Relaxed structures: Pd2AuSe3

One point defect at a time was put into Pd2AuSe3: Au vacancy; Pd interstitial. The perfect cell has 36 atoms. Its lattice was held, and the atoms relaxed.

Pd2AuSe3 (P-3m1), relaxed in r2SCAN:
{"group": "P-3m1", "cell": {"a": 7.407, "c": 5.049}, "sites": [["Au", "2d", "1/3", "2/3", 0.6423], ["Pd", "1a", 0, 0, 0], ["Pd", "3e", 0, 0.5, 0], ["Se", "6i", 0.1756, 0.3512, 0.2534]]}

Pd2AuSe3 (P-3m1), relaxed in PBEsol:
{"group": "P-3m1", "cell": {"a": 7.328, "c": 4.943}, "sites": [["Au", "2d", "1/3", "2/3", 0.6451], ["Pd", "1a", 0, 0, 0], ["Pd", "3e", 0, 0.5, 0], ["Se", "6i", 0.1752, 0.3504, 0.2609]]}

A neutral Au vacancy in Pd2AuSe3 (P-3m1), 36-atom cell, relaxed in r2SCAN:
{"group": "R3", "cell": {"a": 12.828, "c": 15.146}, "sites": [["Au", "3a", 0, 0, 0.1189], ["Au", "3a", 0, 0, 0.7858], ["Au", "9b", 0, 0.6645, 0.2133], ["Pd", "9b", 0.0001, 0.3339, 0.0018], ["Pd", "9b", 0.0009, 0.8344, 0.6661], ["Pd", "9b", 0.1648, 0.6673, 0.9976], ["Pd", "9b", 0.1666, 0.166, 0.9997], ["Se", "9b", 0.0003, 0.1575, 0.2488], ["Se", "9b", 0.0009, 0.1581, 0.9152], ["Se", "9b", 0.0013, 0.5122, 0.0849], ["Se", "9b", 0.1579, 0.824, 0.0836], ["Se", "9b", 0.1585, 0.8248, 0.7512], ["Se", "9b", 0.1651, 0.0011, 0.5856]]}

A neutral Au vacancy in Pd2AuSe3 (P-3m1), 36-atom cell, relaxed in PBEsol:
{"group": "R3", "cell": {"a": 12.693, "c": 14.829}, "sites": [["Au", "3a", 0, 0, 0.118], ["Au", "3a", 0, 0, 0.7844], ["Au", "9b", 0.0014, 0.6676, 0.5478], ["Pd", "9b", 0.0003, 0.8322, 0.3321], ["Pd", "9b", 0.0003, 0.8345, 0.6648], ["Pd", "9b", 0.0005, 0.3336, 0.0017], ["Pd", "9b", 0.167, 0.166, 0.9999], ["Se", "9b", 0.0003, 0.5106, 0.0874], ["Se", "9b", 0.0011, 0.5089, 0.4199], ["Se", "9b", 0.0013, 0.1583, 0.9129], ["Se", "9b", 0.1576, 0.0006, 0.2469], ["Se", "9b", 0.1586, 0.8244, 0.0863], ["Se", "9b", 0.1665, 0.0006, 0.5823]]}

A neutral Pd interstitial in Pd2AuSe3 (P-3m1), 36-atom cell, relaxed in r2SCAN:
{"group": "R-3", "cell": {"a": 12.828, "c": 15.146}, "sites": [["Au", "18f", 0.0005, 0.3315, 0.2147], ["Pd", "3a", 0, 0, 0], ["Pd", "3b", 0, 0, 0.5], ["Pd", "6c", 0, 0, 0.3176], ["Pd", "9e", 0, 0.5, 0], ["Pd", "18f", 0.0006, 0.4964, 0.3345], ["Se", "18f", 0.0012, 0.8251, 0.5838], ["Se", "18f", 0.0017, 0.8203, 0.243], ["Se", "18f", 0.0028, 0.1764, 0.0837]]}

A neutral Pd interstitial in Pd2AuSe3 (P-3m1), 36-atom cell, relaxed in PBEsol:
{"group": "R-3", "cell": {"a": 12.693, "c": 14.829}, "sites": [["Au", "18f", 0.0006, 0.3317, 0.2157], ["Pd", "3a", 0, 0, 0], ["Pd", "3b", 0, 0, 0.5], ["Pd", "6c", 0, 0, 0.3169], ["Pd", "9e", 0, 0.5, 0], ["Pd", "18f", 0.0001, 0.4966, 0.3348], ["Se", "18f", 0.0014, 0.8214, 0.241], ["Se", "18f", 0.0016, 0.8231, 0.5811], ["Se", "18f", 0.0029, 0.1755, 0.0862]]}
